Relaxed structures: FeCu3O6

In FeCu3O6, one O atom in 18 (4-fold site) was replaced by N or F. All runs used one cell of 30 atoms, in which the atoms and the lattice relaxed.

FeCu3O6 (Cmmm), spin-polarized, not the ground state, relaxed in r2SCAN:
{"group": "Cmmm", "cell": {"a": 7.354, "b": 9.616, "c": 2.823}, "sites": [["Cu", "2a", 0, 0, 0], ["Cu", "4f", 0.25, 0.25, 0.5], ["Fe", "2b", 0, 0.5, 0], ["O", "4j", 0, 0.3752, 0.5], ["O", "8p", 0.1848, 0.1301, 0]]}

FeCu3O6 (Cmmm), spin-polarized, not the ground state, relaxed in PBEsol (doubtful):
{"group": "Cmmm", "cell": {"a": 7.248, "b": 9.581, "c": 2.834}, "sites": [["Cu", "2a", 0, 0, 0], ["Cu", "4f", 0.25, 0.25, 0.5], ["Fe", "2b", 0, 0.5, 0], ["O", "4j", 0, 0.374, 0.5], ["O", "8p", 0.1878, 0.1295, 0]]}

FeCu3O6 (Cmmm), spin-polarized, not the ground state, relaxed in r2SCAN+rVV10:
{"group": "Cmmm", "cell": {"a": 7.287, "b": 9.597, "c": 2.822}, "sites": [["Cu", "2a", 0, 0, 0], ["Cu", "4f", 0.25, 0.25, 0.5], ["Fe", "2b", 0, 0.5, 0], ["O", "4j", 0, 0.3746, 0.5], ["O", "8p", 0.1857, 0.1296, 0]]}

FeCu3O6 (Cmmm), spin-polarized, not the ground state, relaxed in HSE12s:
{"group": "Cmmm", "cell": {"a": 7.508, "b": 9.586, "c": 2.821}, "sites": [["Cu", "2a", 0, 0, 0], ["Cu", "4f", 0.25, 0.25, 0.5], ["Fe", "2b", 0, 0.5, 0], ["O", "4j", 0, 0.3792, 0.5], ["O", "8p", 0.1831, 0.1315, 0]]}

N substituting for O (4-fold site) in FeCu3O6 (Cmmm), 1 in 18, spin-polarized, not the ground state, relaxed in r2SCAN (doubtful):
30
Lattice="-3.5987 -4.799 -2.8679 -3.5987 4.799 -2.8679 7.2047 0 -2.8773" pbc="T T T"
O 1.367 -1.206 -5.778
Fe 3.25 -0.069 -5.775
O 1.392 1.224 -5.792
O 2.324 3.507 -5.814
O 2.223 -3.607 -5.748
O -1.358 -1.206 -5.706
Fe -3.24 -0.069 -5.709
Cu 0.005 0.018 -5.742
O -1.382 1.224 -5.692
O 0.139 3.642 -4.373
O 0.003 -3.509 -4.299
Cu -1.834 -2.406 -4.262
Cu 1.768 -2.402 -4.298
N -3.597 -1.319 -4.303
O -3.597 1.076 -4.303
O 3.605 1.29 -4.317
Cu -1.794 2.411 -4.289
Cu 1.841 2.397 -4.318
O 3.469 -1.157 -4.244
Fe 3.604 0.106 -2.874
O 1.386 1.192 -2.868
O -1.266 1.289 -2.921
O -2.206 3.594 -2.926
O -2.33 -3.51 -2.818
O 1.284 -1.292 -2.802
O -1.39 -1.205 -2.813
Cu 0.008 -0.008 -2.839
Cu -1.762 2.393 -1.476
Cu -1.803 -2.388 -1.45
Cu -0.006 -0.008 -0.032

N substituting for O (4-fold site) in FeCu3O6 (Cmmm), 1 in 18, spin-polarized, not the ground state, relaxed in PBEsol (doubtful):
30
Lattice="-3.5611 -4.7905 -2.8633 -3.5611 4.7905 -2.8633 7.1206 0 -2.8615" pbc="T T T"
Fe 3.388 -0.092 -5.763
O 2.15 -3.61 -5.711
O -1.384 -1.211 -5.721
O 1.382 -1.211 -5.73
Fe -3.391 -0.092 -5.688
Cu -0.001 0.003 -5.725
O -1.377 1.217 -5.711
O 1.375 1.217 -5.74
O 2.271 3.501 -5.746
Cu 3.558 4.789 -5.724
O -0.027 -3.533 -4.282
Cu -5.297 -2.392 -4.309
Cu -1.826 -2.392 -4.28
Cu 1.75 -2.409 -4.283
Cu 5.333 -2.384 -4.298
N -3.561 -1.291 -4.295
O 3.489 -1.169 -4.253
O -3.561 1.133 -4.295
O 3.586 1.258 -4.305
Cu -1.774 2.406 -4.29
Cu 1.809 2.381 -4.304
O 0.07 3.621 -4.334
Cu 0.001 -0.002 -2.864
Fe 3.56 0.11 -2.862
O 1.409 1.181 -2.876
O -1.254 1.311 -2.887
O -2.153 3.61 -2.885
O -2.308 -3.48 -2.839
O 1.288 -1.29 -2.841
O -1.409 -1.18 -2.841

N substituting for O (4-fold site) in FeCu3O6 (Cmmm), 1 in 18, spin-polarized, not the ground state, relaxed in r2SCAN+rVV10 (doubtful):
30
Lattice="-3.5688 -4.7934 -2.863 -3.5688 4.7934 -2.863 7.1545 0 -2.8847" pbc="T T T"
O 1.37 -1.202 -5.778
Fe 3.226 -0.053 -5.764
O 1.397 1.223 -5.791
O 2.333 3.492 -5.818
O 2.187 -3.633 -5.735
O -1.348 -1.202 -5.703
Fe -3.203 -0.053 -5.717
Cu 0.011 0.022 -5.74
O -1.375 1.223 -5.689
O 0.152 3.63 -4.387
O 0 -3.491 -4.295
Cu -1.824 -2.396 -4.281
Cu 1.751 -2.402 -4.305
N -3.566 -1.349 -4.298
O -3.566 1.055 -4.298
O 3.592 1.303 -4.323
Cu -1.771 2.412 -4.288
Cu 1.841 2.391 -4.313
O 3.439 -1.163 -4.231
Fe 3.58 0.098 -2.877
O 1.404 1.161 -2.882
O -1.233 1.319 -2.912
O -2.173 3.592 -2.919
O -2.33 -3.475 -2.821
O 1.259 -1.302 -2.8
O -1.391 -1.201 -2.814
Cu -0.001 -0.008 -2.843
Cu -1.739 2.397 -1.453
Cu -1.792 -2.382 -1.445
Cu 0.007 -0.008 -0.027

F substituting for O (4-fold site) in FeCu3O6 (Cmmm), 1 in 18, spin-polarized, not the ground state, relaxed in r2SCAN:
30
Lattice="-3.5803 -4.803 -2.9031 -3.5803 4.803 -2.9031 7.196 0 -2.9455" pbc="T T T"
O 2.394 -3.484 -5.93
O 1.428 -1.232 -5.916
O 1.382 1.209 -5.87
O -1.381 -1.232 -5.753
Cu 0.024 -0.031 -5.835
Fe -3.056 0.106 -5.842
Fe 3.103 0.106 -5.827
O -1.334 1.209 -5.799
O 2.225 3.637 -5.812
O 0.201 -3.637 -4.531
Cu 1.875 -2.398 -4.405
O 3.63 -1.336 -4.372
F -3.574 -1.126 -4.362
O -3.574 1.395 -4.362
Cu 5.352 2.346 -4.416
Cu 1.753 2.405 -4.361
O -0.002 3.467 -4.394
Cu -1.724 -2.457 -4.35
Cu -1.808 2.43 -4.335
O 3.427 1.166 -4.235
O -2.156 -3.607 -2.967
O -1.265 -1.304 -2.987
O 1.403 -1.166 -2.954
Fe 3.604 -0.124 -2.931
Cu -0.01 0.009 -2.887
O -1.413 1.196 -2.853
O 1.234 1.319 -2.835
O -2.304 3.499 -2.833
Cu -1.76 -2.373 -1.485
Cu 0.021 0.009 -0.03

F substituting for O (4-fold site) in FeCu3O6 (Cmmm), 1 in 18, spin-polarized, not the ground state, relaxed in PBEsol (doubtful):
30
Lattice="-3.6269 -4.8155 -2.8219 -3.6269 4.8155 -2.8219 7.3012 0 -2.8773" pbc="T T T"
O 1.453 -1.191 -5.764
O 2.266 -3.582 -5.73
Fe -3.15 0.044 -5.702
Cu 0.032 0.005 -5.681
Fe 3.213 0.044 -5.66
O 1.419 1.226 -5.729
O 2.294 3.557 -5.73
O -1.39 -1.191 -5.598
O -1.356 1.226 -5.632
O 0.126 -3.583 -4.252
Cu 1.853 -2.396 -4.281
O 3.554 -1.18 -4.281
O 3.564 1.232 -4.288
Cu 1.837 2.419 -4.258
Cu 5.396 2.357 -4.32
O 0.136 3.636 -4.259
Cu -1.706 -2.458 -4.22
F -3.619 -1.263 -4.242
O -3.619 1.092 -4.242
Cu -1.792 2.416 -4.221
Fe 3.658 -0.004 -2.859
O -2.322 -3.534 -2.832
O -1.31 -1.272 -2.833
O 1.396 -1.258 -2.81
Cu 0.044 -0.001 -2.798
O 1.425 1.234 -2.81
O -1.289 1.281 -2.83
O -2.302 3.544 -2.829
Cu -1.819 -2.399 -1.441
Cu -0.028 -0.001 -0.043
